Relaxed structures: CaCuCl4

In CaCuCl4, every Cu atom was replaced by Ni or Pd. Each began in the structure of CaCuCl4, and the atoms and the lattice relaxed within its symmetry.

CaCuCl4 (I4/mcm), spin-polarized, relaxed in HSE06 (VASP):
{"group": "I4/mcm", "cell": {"a": 6.701, "c": 12.42}, "sites": [["Ca", "4a", 0, 0, 0.25], ["Cl", "16l", 0.173, 0.327, 0.3712], ["Cu", "4d", 0, 0.5, 0]]}

CaCuCl4 (I4/mcm), spin-polarized, relaxed in r2SCAN (VASP):
{"group": "I4/mcm", "cell": {"a": 6.66, "c": 12.366}, "sites": [["Ca", "4a", 0, 0, 0.25], ["Cl", "16l", 0.1739, 0.3261, 0.3712], ["Cu", "4d", 0, 0.5, 0]]}

CaCuCl4 (I4/mcm), spin-polarized, relaxed in optPBE-vdW (VASP):
{"group": "I4/mcm", "cell": {"a": 6.709, "c": 12.469}, "sites": [["Ca", "4a", 0, 0, 0.25], ["Cl", "16l", 0.1754, 0.3246, 0.3707], ["Cu", "4d", 0, 0.5, 0]]}

CaCuCl4 (I4/mcm), spin-polarized, relaxed in AM05 (SIESTA) (doubtful):
{"group": "I4/mcm", "cell": {"a": 6.668, "c": 12.2}, "sites": [["Ca", "4a", 0, 0, 0.25], ["Cl", "16l", 0.1755, 0.3245, 0.3694], ["Cu", "4d", 0, 0.5, 0]]}

CaNiCl4 (I4/mcm), relaxed in PBEsol (VASP):
{"group": "I4/mcm", "cell": {"a": 6.589, "c": 11.798}, "sites": [["Ca", "4a", 0, 0, 0.25], ["Cl", "16l", 0.1673, 0.3327, 0.3718], ["Ni", "4d", 0, 0.5, 0]]}

CaNiCl4 (I4/mcm), relaxed in r2SCAN (VASP):
{"group": "I4/mcm", "cell": {"a": 6.655, "c": 12.008}, "sites": [["Ca", "4a", 0, 0, 0.25], ["Cl", "16l", 0.1671, 0.3329, 0.3723], ["Ni", "4d", 0, 0.5, 0]]}

CaNiCl4 (I4/mcm), relaxed in optPBE-vdW (VASP):
{"group": "I4/mcm", "cell": {"a": 6.699, "c": 12.104}, "sites": [["Ca", "4a", 0, 0, 0.25], ["Cl", "16l", 0.1684, 0.3316, 0.3719], ["Ni", "4d", 0, 0.5, 0]]}

CaNiCl4 (I4/mcm), relaxed in AM05 (SIESTA):
{"group": "I4/mcm", "cell": {"a": 6.631, "c": 11.978}, "sites": [["Ca", "4a", 0, 0, 0.25], ["Cl", "16l", 0.1688, 0.3312, 0.3718], ["Ni", "4d", 0, 0.5, 0]]}

CaPdCl4 (I4/mcm), relaxed in PBEsol (VASP):
{"group": "I4/mcm", "cell": {"a": 6.686, "c": 12.115}, "sites": [["Ca", "4a", 0, 0, 0.25], ["Cl", "16l", 0.1742, 0.3258, 0.368], ["Pd", "4d", 0, 0.5, 0]]}

CaPdCl4 (I4/mcm), relaxed in r2SCAN (VASP):
{"group": "I4/mcm", "cell": {"a": 6.749, "c": 12.326}, "sites": [["Ca", "4a", 0, 0, 0.25], ["Cl", "16l", 0.174, 0.326, 0.3684], ["Pd", "4d", 0, 0.5, 0]]}

CaPdCl4 (I4/mcm), relaxed in optPBE-vdW (VASP):
{"group": "I4/mcm", "cell": {"a": 6.793, "c": 12.426}, "sites": [["Ca", "4a", 0, 0, 0.25], ["Cl", "16l", 0.175, 0.325, 0.3681], ["Pd", "4d", 0, 0.5, 0]]}

CaPdCl4 (I4/mcm), relaxed in AM05 (SIESTA):
{"group": "I4/mcm", "cell": {"a": 6.741, "c": 12.21}, "sites": [["Ca", "4a", 0, 0, 0.25], ["Cl", "16l", 0.1741, 0.3259, 0.3681], ["Pd", "4d", 0, 0.5, 0]]}

CaPdCl4 (I4/mcm), held on the lattice of CaCuCl4, relaxed in HSE06 (VASP):
{"group": "I4/mcm", "cell": {"a": 6.701, "c": 12.42}, "sites": [["Ca", "4a", 0, 0, 0.25], ["Cl", "16l", 0.1733, 0.3267, 0.3692], ["Pd", "4d", 0, 0.5, 0]]}

CaPdCl4 (I4/mcm), held on the lattice of CaCuCl4, relaxed in PBEsol (VASP):
{"group": "I4/mcm", "cell": {"a": 6.6, "c": 12.147}, "sites": [["Ca", "4a", 0, 0, 0.25], ["Cl", "16l", 0.1757, 0.3243, 0.3684], ["Pd", "4d", 0, 0.5, 0]]}

CaPdCl4 (I4/mcm), held on the lattice of CaCuCl4, relaxed in r2SCAN (VASP):
{"group": "I4/mcm", "cell": {"a": 6.66, "c": 12.367}, "sites": [["Ca", "4a", 0, 0, 0.25], ["Cl", "16l", 0.1754, 0.3246, 0.3689], ["Pd", "4d", 0, 0.5, 0]]}

CaPdCl4 (I4/mcm), held on the lattice of CaCuCl4, relaxed in optPBE-vdW (VASP):
{"group": "I4/mcm", "cell": {"a": 6.709, "c": 12.469}, "sites": [["Ca", "4a", 0, 0, 0.25], ["Cl", "16l", 0.1763, 0.3237, 0.3685], ["Pd", "4d", 0, 0.5, 0]]}

CaPdCl4 (I4/mcm), held on the lattice of CaCuCl4, relaxed in AM05 (SIESTA):
{"group": "I4/mcm", "cell": {"a": 6.667, "c": 12.201}, "sites": [["Ca", "4a", 0, 0, 0.25], ["Cl", "16l", 0.1755, 0.3245, 0.3683], ["Pd", "4d", 0, 0.5, 0]]}
